Relaxed structures: Ga4Al2PAs5

One point defect at a time was put into Ga4Al2PAs5: Al vacancy (site 2 of 2); Ga-on-P antisite. The perfect cell has 48 atoms. Its lattice was held, and the atoms relaxed.

Ga4Al2PAs5 (R3), relaxed in r2SCAN:
{"group": "R3", "cell": {"a": 6.88, "c": 19.642}, "sites": [["Al", "3a", 0, 0, 0.1658], ["Al", "3a", 0, 0, 0.8349], ["As", "3a", 0, 0, 0.041], ["As", "3a", 0, 0, 0.7097], ["As", "9b", 0.0022, 0.6688, 0.2087], ["Ga", "3a", 0, 0, 0.4974], ["Ga", "9b", 0.002, 0.6756, 0.3339], ["P", "3a", 0, 0, 0.3754]]}

Ga4Al2PAs5 (R3), relaxed in r2SCAN+rVV10:
{"group": "R3", "cell": {"a": 6.858, "c": 19.588}, "sites": [["Al", "3a", 0, 0, 0.1651], ["Al", "3a", 0, 0, 0.8342], ["As", "3a", 0, 0, 0.2903], ["As", "3a", 0, 0, 0.9591], ["As", "9b", 0.0003, 0.6645, 0.1246], ["Ga", "3a", 0, 0, 0.5026], ["Ga", "9b", 0.009, 0.6687, 0.3328], ["P", "3a", 0, 0, 0.6246]]}

A neutral Al vacancy (site 2 of 2) in Ga4Al2PAs5 (R3), 48-atom cell, spin-polarized, relaxed in r2SCAN:
{"group": "R3", "cell": {"a": 13.761, "c": 19.642}, "sites": [["Al", "3a", 0, 0, 0.1652], ["Al", "9b", 0.1663, 0.3338, 0.1675], ["Al", "9b", 0.1692, 0.3386, 0.4987], ["As", "3a", 0, 0, 0.2906], ["As", "3a", 0, 0, 0.9523], ["As", "9b", 0.0004, 0.668, 0.1247], ["As", "9b", 0.0009, 0.5001, 0.2909], ["As", "9b", 0.001, 0.168, 0.4577], ["As", "9b", 0.0011, 0.1536, 0.7943], ["As", "9b", 0.1655, 0.4975, 0.7905], ["As", "9b", 0.1669, 0.3344, 0.2928], ["Ga", "3a", 0, 0, 0.5025], ["Ga", "9b", 0.0011, 0.6628, 0.6658], ["Ga", "9b", 0.0012, 0.1618, 0.6691], ["Ga", "9b", 0.0035, 0.1689, 0.9976], ["Ga", "9b", 0.0054, 0.5022, 0.5016], ["Ga", "9b", 0.1667, 0.4958, 0.9991], ["P", "3a", 0, 0, 0.6241], ["P", "9b", 0.0001, 0.4999, 0.6239]]}

A neutral Al vacancy (site 2 of 2) in Ga4Al2PAs5 (R3), 48-atom cell, spin-polarized, relaxed in PBEsol (doubtful):
{"group": "R3", "cell": {"a": 13.742, "c": 19.605}, "sites": [["Al", "3a", 0, 0, 0.1654], ["Al", "9b", 0.1663, 0.3335, 0.1677], ["Al", "9b", 0.1693, 0.3412, 0.4984], ["As", "3a", 0, 0, 0.2909], ["As", "3a", 0, 0, 0.9431], ["As", "9b", 0.001, 0.667, 0.7913], ["As", "9b", 0.0014, 0.1687, 0.4577], ["As", "9b", 0.0018, 0.1442, 0.7962], ["As", "9b", 0.1653, 0.4963, 0.7901], ["As", "9b", 0.1653, 0.3335, 0.6247], ["As", "9b", 0.1675, 0.335, 0.2933], ["Ga", "3a", 0, 0, 0.5023], ["Ga", "9b", 0.001, 0.1614, 0.6706], ["Ga", "9b", 0.002, 0.6629, 0.6655], ["Ga", "9b", 0.0038, 0.165, 0.9974], ["Ga", "9b", 0.0082, 0.5029, 0.5016], ["Ga", "9b", 0.1665, 0.4952, 0.9989], ["P", "3a", 0, 0, 0.6239], ["P", "9b", 0.0013, 0.5002, 0.6239]]}

A neutral Al vacancy (site 2 of 2) in Ga4Al2PAs5 (R3), 48-atom cell, spin-polarized, relaxed in r2SCAN+rVV10:
{"group": "R3", "cell": {"a": 13.716, "c": 19.588}, "sites": [["Al", "3a", 0, 0, 0.165], ["Al", "9b", 0.1663, 0.3338, 0.1675], ["Al", "9b", 0.1693, 0.3393, 0.4986], ["As", "3a", 0, 0, 0.2905], ["As", "3a", 0, 0, 0.952], ["As", "9b", 0.0003, 0.6679, 0.1246], ["As", "9b", 0.001, 0.5001, 0.291], ["As", "9b", 0.0011, 0.1512, 0.7947], ["As", "9b", 0.0013, 0.1683, 0.4576], ["As", "9b", 0.1654, 0.497, 0.7904], ["As", "9b", 0.167, 0.3346, 0.2929], ["Ga", "3a", 0, 0, 0.5023], ["Ga", "9b", 0.0011, 0.1615, 0.6693], ["Ga", "9b", 0.0012, 0.6628, 0.6659], ["Ga", "9b", 0.0034, 0.1691, 0.9976], ["Ga", "9b", 0.0061, 0.5025, 0.5015], ["Ga", "9b", 0.1667, 0.4958, 0.9991], ["P", "3a", 0, 0, 0.6238], ["P", "9b", 0.0002, 0.5, 0.6238]]}

A neutral Ga-on-P antisite in Ga4Al2PAs5 (R3), 48-atom cell, spin-polarized, relaxed in r2SCAN:
{"group": "R3", "cell": {"a": 13.761, "c": 19.642}, "sites": [["Al", "3a", 0, 0, 0.1645], ["Al", "3a", 0, 0, 0.8345], ["Al", "9b", 0.0029, 0.5013, 0.166], ["Al", "9b", 0.1671, 0.3353, 0.1663], ["As", "3a", 0, 0, 0.2893], ["As", "3a", 0, 0, 0.9592], ["As", "9b", 0.0001, 0.1681, 0.1246], ["As", "9b", 0.0002, 0.6673, 0.1247], ["As", "9b", 0.0004, 0.1682, 0.7944], ["As", "9b", 0.0004, 0.5002, 0.2912], ["As", "9b", 0.1666, 0.0008, 0.4547], ["As", "9b", 0.1669, 0.3342, 0.2912], ["Ga", "3a", 0, 0, 0.4996], ["Ga", "3a", 0, 0, 0.6208], ["Ga", "9b", 0.0002, 0.6634, 0.6663], ["Ga", "9b", 0.0006, 0.1663, 0.6706], ["Ga", "9b", 0.0041, 0.1714, 0.9996], ["Ga", "9b", 0.1661, 0.8321, 0.8364], ["Ga", "9b", 0.1668, 0.4956, 0.9977], ["P", "9b", 0.0002, 0.5009, 0.6244]]}

A neutral Ga-on-P antisite in Ga4Al2PAs5 (R3), 48-atom cell, spin-polarized, relaxed in PBEsol (doubtful):
{"group": "R3", "cell": {"a": 13.742, "c": 19.605}, "sites": [["Al", "3a", 0, 0, 0.1642], ["Al", "3a", 0, 0, 0.8344], ["Al", "9b", 0.0029, 0.5016, 0.1659], ["Al", "9b", 0.1669, 0.3351, 0.1668], ["As", "3a", 0, 0, 0.2893], ["As", "3a", 0, 0, 0.9594], ["As", "9b", 0.0002, 0.4998, 0.2911], ["As", "9b", 0.0006, 0.1687, 0.7939], ["As", "9b", 0.0011, 0.6668, 0.7913], ["As", "9b", 0.1651, 0.4983, 0.7912], ["As", "9b", 0.1662, 0.001, 0.4548], ["As", "9b", 0.1665, 0.334, 0.2919], ["Ga", "3a", 0, 0, 0.5002], ["Ga", "3a", 0, 0, 0.6217], ["Ga", "9b", 0.0005, 0.6636, 0.6661], ["Ga", "9b", 0.0008, 0.1649, 0.6698], ["Ga", "9b", 0.0042, 0.1715, 0.9994], ["Ga", "9b", 0.1663, 0.8324, 0.8367], ["Ga", "9b", 0.1672, 0.4955, 0.9975], ["P", "9b", 0.0003, 0.5011, 0.6246]]}

A neutral Ga-on-P antisite in Ga4Al2PAs5 (R3), 48-atom cell, spin-polarized, relaxed in r2SCAN+rVV10:
{"group": "R3", "cell": {"a": 13.716, "c": 19.588}, "sites": [["Al", "3a", 0, 0, 0.1644], ["Al", "3a", 0, 0, 0.8347], ["Al", "9b", 0.0031, 0.5014, 0.1661], ["Al", "9b", 0.1672, 0.3355, 0.1664], ["As", "3a", 0, 0, 0.2891], ["As", "3a", 0, 0, 0.9593], ["As", "9b", 0.0001, 0.6673, 0.1246], ["As", "9b", 0.0001, 0.1682, 0.1245], ["As", "9b", 0.0005, 0.1683, 0.7945], ["As", "9b", 0.0007, 0.5003, 0.2912], ["As", "9b", 0.1664, 0.0007, 0.4545], ["As", "9b", 0.167, 0.3344, 0.2912], ["Ga", "3a", 0, 0, 0.4997], ["Ga", "3a", 0, 0, 0.6208], ["Ga", "9b", 0.0001, 0.6634, 0.6663], ["Ga", "9b", 0.0006, 0.166, 0.6708], ["Ga", "9b", 0.004, 0.1715, 0.9996], ["Ga", "9b", 0.1661, 0.8321, 0.8364], ["Ga", "9b", 0.1668, 0.4957, 0.9976], ["P", "9b", 0.0002, 0.501, 0.6243]]}
